Relaxed structures: CaScZn4

Biaxial strain was applied to CaScZn4 in the (001) plane. Positive strain is tensile. Indices refer to the conventional cell of the ordered crystal (Pmmm). On the hexagonal axes of the simpler crystal in which Ca and Sc aren't told apart, (001) is of the type {10-10}. The atoms and the rest of the lattice relaxed, so that the only stress is the imposed one.

CaScZn4 (Pmmm), relaxed in LDA (VASP):
{"group": "Pmmm", "cell": {"a": 3.219, "b": 4.324, "c": 7.544}, "sites": [["Ca", "1a", 0, 0, 0], ["Sc", "1g", 0, 0.5, 0.5], ["Zn", "2s", 0.5, 0, 0.3404], ["Zn", "2t", 0.5, 0.5, 0.1765]]}

CaScZn4 (Pmmm), relaxed in r2SCAN+D3(BJ) (our DFT code):
{"group": "Pmmm", "cell": {"a": 3.29, "b": 4.369, "c": 7.646}, "sites": [["Ca", "1a", 0, 0, 0], ["Sc", "1g", 0, 0.5, 0.5], ["Zn", "2s", 0.5, 0, 0.3406], ["Zn", "2t", 0.5, 0.5, 0.1767]]}

CaScZn4 (Pmmm), relaxed in TM (VASP):
{"group": "Pmmm", "cell": {"a": 3.248, "b": 4.396, "c": 7.666}, "sites": [["Ca", "1a", 0, 0, 0], ["Sc", "1g", 0, 0.5, 0.5], ["Zn", "2s", 0.5, 0, 0.3408], ["Zn", "2t", 0.5, 0.5, 0.1765]]}

CaScZn4 (Pmmm), relaxed in HSE06 (our DFT code):
{"group": "Pmmm", "cell": {"a": 3.318, "b": 4.472, "c": 7.858}, "sites": [["Ca", "1a", 0, 0, 0], ["Sc", "1g", 0, 0.5, 0.5], ["Zn", "2s", 0.5, 0, 0.3419], ["Zn", "2t", 0.5, 0.5, 0.1781]]}

CaScZn4 (Pmmm), relaxed in vdW-DF2 (SIESTA):
{"group": "Pmmm", "cell": {"a": 3.467, "b": 4.526, "c": 7.873}, "sites": [["Ca", "1a", 0, 0, 0], ["Sc", "1g", 0, 0.5, 0.5], ["Zn", "2s", 0.5, 0, 0.3396], ["Zn", "2t", 0.5, 0.5, 0.1743]]}

CaScZn4 (Pmmm), -2% biaxial strain in the (001) plane, relaxed in r2SCAN (our DFT code):
{"group": "Pmmm", "cell": {"a": 3.271, "b": 4.304, "c": 7.781}, "sites": [["Ca", "1a", 0, 0, 0], ["Sc", "1g", 0, 0.5, 0.5], ["Zn", "2s", 0.5, 0, 0.3418], ["Zn", "2t", 0.5, 0.5, 0.1782]]}

CaScZn4 (Pmmm), -2% biaxial strain in the (001) plane, relaxed in PBEsol (our DFT code):
{"group": "Pmmm", "cell": {"a": 3.208, "b": 4.29, "c": 7.74}, "sites": [["Ca", "1a", 0, 0, 0], ["Sc", "1g", 0, 0.5, 0.5], ["Zn", "2s", 0.5, 0, 0.3417], ["Zn", "2t", 0.5, 0.5, 0.1778]]}

CaScZn4 (Pmmm), -2% biaxial strain in the (001) plane, relaxed in r2SCAN+D3(BJ) (our DFT code):
{"group": "Pmmm", "cell": {"a": 3.224, "b": 4.282, "c": 7.735}, "sites": [["Ca", "1a", 0, 0, 0], ["Sc", "1g", 0, 0.5, 0.5], ["Zn", "2s", 0.5, 0, 0.3415], ["Zn", "2t", 0.5, 0.5, 0.1776]]}

CaScZn4 (Pmmm), -2% biaxial strain in the (001) plane, relaxed in HSE06 (our DFT code):
{"group": "Pmmm", "cell": {"a": 3.253, "b": 4.383, "c": 7.944}, "sites": [["Ca", "1a", 0, 0, 0], ["Sc", "1g", 0, 0.5, 0.5], ["Zn", "2s", 0.5, 0, 0.3428], ["Zn", "2t", 0.5, 0.5, 0.1794]]}

CaScZn4 (Pmmm), -2% biaxial strain in the (001) plane, relaxed in vdW-DF2 (SIESTA):
{"group": "Pmmm", "cell": {"a": 3.397, "b": 4.437, "c": 7.965}, "sites": [["Ca", "1a", 0, 0, 0], ["Sc", "1g", 0, 0.5, 0.5], ["Zn", "2s", 0.5, 0, 0.3406], ["Zn", "2t", 0.5, 0.5, 0.1746]]}

CaScZn4 (Pmmm), -1% biaxial strain in the (001) plane, relaxed in r2SCAN (our DFT code):
{"group": "Pmmm", "cell": {"a": 3.305, "b": 4.348, "c": 7.735}, "sites": [["Ca", "1a", 0, 0, 0], ["Sc", "1g", 0, 0.5, 0.5], ["Zn", "2s", 0.5, 0, 0.3413], ["Zn", "2t", 0.5, 0.5, 0.1776]]}

CaScZn4 (Pmmm), -1% biaxial strain in the (001) plane, relaxed in PBEsol (our DFT code):
{"group": "Pmmm", "cell": {"a": 3.241, "b": 4.334, "c": 7.691}, "sites": [["Ca", "1a", 0, 0, 0], ["Sc", "1g", 0, 0.5, 0.5], ["Zn", "2s", 0.5, 0, 0.3412], ["Zn", "2t", 0.5, 0.5, 0.1774]]}

CaScZn4 (Pmmm), -1% biaxial strain in the (001) plane, relaxed in r2SCAN+D3(BJ) (our DFT code):
{"group": "Pmmm", "cell": {"a": 3.257, "b": 4.325, "c": 7.689}, "sites": [["Ca", "1a", 0, 0, 0], ["Sc", "1g", 0, 0.5, 0.5], ["Zn", "2s", 0.5, 0, 0.3411], ["Zn", "2t", 0.5, 0.5, 0.1771]]}

CaScZn4 (Pmmm), -1% biaxial strain in the (001) plane, relaxed in HSE06 (our DFT code):
{"group": "Pmmm", "cell": {"a": 3.286, "b": 4.427, "c": 7.899}, "sites": [["Ca", "1a", 0, 0, 0], ["Sc", "1g", 0, 0.5, 0.5], ["Zn", "2s", 0.5, 0, 0.3423], ["Zn", "2t", 0.5, 0.5, 0.1787]]}

CaScZn4 (Pmmm), -1% biaxial strain in the (001) plane, relaxed in vdW-DF2 (SIESTA):
{"group": "Pmmm", "cell": {"a": 3.432, "b": 4.482, "c": 7.916}, "sites": [["Ca", "1a", 0, 0, 0], ["Sc", "1g", 0, 0.5, 0.5], ["Zn", "2s", 0.5, 0, 0.3399], ["Zn", "2t", 0.5, 0.5, 0.1748]]}

CaScZn4 (Pmmm), +1% biaxial strain in the (001) plane, relaxed in r2SCAN (our DFT code):
{"group": "Pmmm", "cell": {"a": 3.372, "b": 4.436, "c": 7.652}, "sites": [["Ca", "1a", 0, 0, 0], ["Sc", "1g", 0, 0.5, 0.5], ["Zn", "2s", 0.5, 0, 0.3404], ["Zn", "2t", 0.5, 0.5, 0.1768]]}

CaScZn4 (Pmmm), +1% biaxial strain in the (001) plane, relaxed in PBEsol (our DFT code):
{"group": "Pmmm", "cell": {"a": 3.306, "b": 4.421, "c": 7.603}, "sites": [["Ca", "1a", 0, 0, 0], ["Sc", "1g", 0, 0.5, 0.5], ["Zn", "2s", 0.5, 0, 0.3402], ["Zn", "2t", 0.5, 0.5, 0.1768]]}

CaScZn4 (Pmmm), +1% biaxial strain in the (001) plane, relaxed in r2SCAN+D3(BJ) (our DFT code):
{"group": "Pmmm", "cell": {"a": 3.323, "b": 4.413, "c": 7.606}, "sites": [["Ca", "1a", 0, 0, 0], ["Sc", "1g", 0, 0.5, 0.5], ["Zn", "2s", 0.5, 0, 0.3402], ["Zn", "2t", 0.5, 0.5, 0.1764]]}

CaScZn4 (Pmmm), +1% biaxial strain in the (001) plane, relaxed in HSE06 (our DFT code):
{"group": "Pmmm", "cell": {"a": 3.352, "b": 4.517, "c": 7.819}, "sites": [["Ca", "1a", 0, 0, 0], ["Sc", "1g", 0, 0.5, 0.5], ["Zn", "2s", 0.5, 0, 0.3413], ["Zn", "2t", 0.5, 0.5, 0.1775]]}

CaScZn4 (Pmmm), +1% biaxial strain in the (001) plane, relaxed in vdW-DF2 (SIESTA):
{"group": "Pmmm", "cell": {"a": 3.501, "b": 4.573, "c": 7.834}, "sites": [["Ca", "1a", 0, 0, 0], ["Sc", "1g", 0, 0.5, 0.5], ["Zn", "2s", 0.5, 0, 0.3391], ["Zn", "2t", 0.5, 0.5, 0.1736]]}

CaScZn4 (Pmmm), +2% biaxial strain in the (001) plane, relaxed in r2SCAN (our DFT code):
{"group": "Pmmm", "cell": {"a": 3.405, "b": 4.48, "c": 7.612}, "sites": [["Ca", "1a", 0, 0, 0], ["Sc", "1g", 0, 0.5, 0.5], ["Zn", "2s", 0.5, 0, 0.34], ["Zn", "2t", 0.5, 0.5, 0.1766]]}

CaScZn4 (Pmmm), +2% biaxial strain in the (001) plane, relaxed in PBEsol (our DFT code):
{"group": "Pmmm", "cell": {"a": 3.339, "b": 4.465, "c": 7.564}, "sites": [["Ca", "1a", 0, 0, 0], ["Sc", "1g", 0, 0.5, 0.5], ["Zn", "2s", 0.5, 0, 0.3397], ["Zn", "2t", 0.5, 0.5, 0.1766]]}

CaScZn4 (Pmmm), +2% biaxial strain in the (001) plane, relaxed in LDA (VASP):
{"group": "Pmmm", "cell": {"a": 3.284, "b": 4.411, "c": 7.457}, "sites": [["Ca", "1a", 0, 0, 0], ["Sc", "1g", 0, 0.5, 0.5], ["Zn", "2s", 0.5, 0, 0.3394], ["Zn", "2t", 0.5, 0.5, 0.1761]]}

CaScZn4 (Pmmm), +2% biaxial strain in the (001) plane, relaxed in r2SCAN+D3(BJ) (our DFT code):
{"group": "Pmmm", "cell": {"a": 3.356, "b": 4.456, "c": 7.568}, "sites": [["Ca", "1a", 0, 0, 0], ["Sc", "1g", 0, 0.5, 0.5], ["Zn", "2s", 0.5, 0, 0.3398], ["Zn", "2t", 0.5, 0.5, 0.1761]]}

CaScZn4 (Pmmm), +2% biaxial strain in the (001) plane, relaxed in TM (VASP) (doubtful: the result may have an error that comes from the set-up or the analysis):
{"group": "Pmmm", "cell": {"a": 3.315, "b": 4.479, "c": 7.573}, "sites": [["Ca", "1a", 0, 0, 0], ["Sc", "1g", 0, 0.5, 0.5], ["Zn", "2s", 0.5, 0, 0.3363], ["Zn", "2t", 0.5, 0.5, 0.1776]]}

CaScZn4 (Pmmm), +2% biaxial strain in the (001) plane, relaxed in HSE06 (our DFT code):
{"group": "Pmmm", "cell": {"a": 3.385, "b": 4.562, "c": 7.782}, "sites": [["Ca", "1a", 0, 0, 0], ["Sc", "1g", 0, 0.5, 0.5], ["Zn", "2s", 0.5, 0, 0.3408], ["Zn", "2t", 0.5, 0.5, 0.1771]]}

CaScZn4 (Pmmm), +2% biaxial strain in the (001) plane, relaxed in vdW-DF2 (SIESTA):
{"group": "Pmmm", "cell": {"a": 3.536, "b": 4.618, "c": 7.796}, "sites": [["Ca", "1a", 0, 0, 0], ["Sc", "1g", 0, 0.5, 0.5], ["Zn", "2s", 0.5, 0, 0.3384], ["Zn", "2t", 0.5, 0.5, 0.1739]]}

CaScZn4 (Pmmm), +2% biaxial strain in the (001) plane, other dimensions held, relaxed in r2SCAN (our DFT code):
{"group": "Pmmm", "cell": {"a": 3.405, "b": 4.48, "c": 7.692}, "sites": [["Ca", "1a", 0, 0, 0], ["Sc", "1g", 0, 0.5, 0.5], ["Zn", "2s", 0.5, 0, 0.3406], ["Zn", "2t", 0.5, 0.5, 0.1774]]}

CaScZn4 (Pmmm), +2% biaxial strain in the (001) plane, other dimensions held, relaxed in PBEsol (our DFT code):
{"group": "Pmmm", "cell": {"a": 3.339, "b": 4.465, "c": 7.645}, "sites": [["Ca", "1a", 0, 0, 0], ["Sc", "1g", 0, 0.5, 0.5], ["Zn", "2s", 0.5, 0, 0.3404], ["Zn", "2t", 0.5, 0.5, 0.1773]]}

CaScZn4 (Pmmm), +2% biaxial strain in the (001) plane, other dimensions held, relaxed in r2SCAN+D3(BJ) (our DFT code):
{"group": "Pmmm", "cell": {"a": 3.356, "b": 4.456, "c": 7.647}, "sites": [["Ca", "1a", 0, 0, 0], ["Sc", "1g", 0, 0.5, 0.5], ["Zn", "2s", 0.5, 0, 0.3404], ["Zn", "2t", 0.5, 0.5, 0.1768]]}

CaScZn4 (Pmmm), +2% biaxial strain in the (001) plane, other dimensions held, relaxed in HSE06 (our DFT code):
{"group": "Pmmm", "cell": {"a": 3.385, "b": 4.562, "c": 7.858}, "sites": [["Ca", "1a", 0, 0, 0], ["Sc", "1g", 0, 0.5, 0.5], ["Zn", "2s", 0.5, 0, 0.3414], ["Zn", "2t", 0.5, 0.5, 0.178]]}

CaScZn4 (Pmmm), +2% biaxial strain in the (001) plane, other dimensions held, relaxed in vdW-DF2 (SIESTA):
{"group": "Pmmm", "cell": {"a": 3.536, "b": 4.618, "c": 7.876}, "sites": [["Ca", "1a", 0, 0, 0], ["Sc", "1g", 0, 0.5, 0.5], ["Zn", "2s", 0.5, 0, 0.3388], ["Zn", "2t", 0.5, 0.5, 0.1746]]}
